Relaxed structures: Ag4SSe

One point defect at a time was put into Ag4SSe: Ag-on-Se antisite; Cu interstitial. The perfect cell has 24 atoms. Its lattice was held, and the atoms relaxed.

A neutral Ag-on-Se antisite in Ag4SSe (Amm2), 24-atom cell, spin-polarized, relaxed in PBE (VASP):
{"group": "Fmm2", "cell": {"a": 9.302, "b": 15.834, "c": 15.424}, "sites": [["Ag", "4a", 0, 0, 0.2471], ["Ag", "4a", 0, 0, 0.6812], ["Ag", "4a", 0, 0, 0.8596], ["Ag", "8b", 0.25, 0.25, 0.0185], ["Ag", "8c", 0, 0.095, 0.0196], ["Ag", "8c", 0, 0.1333, 0.5075], ["Ag", "8c", 0, 0.2454, 0.2662], ["Ag", "8d", 0.238, 0, 0.9685], ["Ag", "16e", 0.2269, 0.116, 0.767], ["S", "8b", 0.25, 0.25, 0.3435], ["S", "8c", 0, 0.2364, 0.0895], ["Se", "4a", 0, 0, 0.4156], ["Se", "8d", 0.2318, 0, 0.151]]}

A neutral Cu interstitial in Ag4SSe (Amm2), 24-atom cell, relaxed in PBE (VASP):
25
Lattice="3.7838 0 -8.1725 8.9938 0 -0.4667 -2.605 -7.917 -3.8529" pbc="T T T"
Ag 7.122 -5.954 -10.203
Ag 2.232 -6.094 -10.068
Se 9.934 -3.996 -9.971
Se 5.651 -3.953 -9.336
Ag 3.758 -0.355 -8.282
Ag 3.11 -3.253 -8.21
Ag 8.368 -0.054 -8.119
Ag 8.15 -4.125 -8.029
S 6.815 -7.916 -7.186
S 10.861 -0.099 -7.064
S 6.125 -0.101 -6.874
Ag 5.156 -6.343 -6.301
Ag 9.69 -2.093 -6.319
Ag 4.969 -2.126 -6.216
Ag 0.796 -6.114 -5.827
Se 3.699 -4.309 -5.779
Se 8.436 -4.128 -5.451
Ag 7.72 -0.063 -5.066
Ag 5.944 -4.223 -4.393
Ag 3.067 -0.09 -4.425
Ag 1.921 -4.074 -3.82
S 4.739 -0.146 -2.593
Ag 7.008 -1.456 -2.435
Cu 0.697 -2.07 -2.109
Ag 3.441 -2.078 -1.937
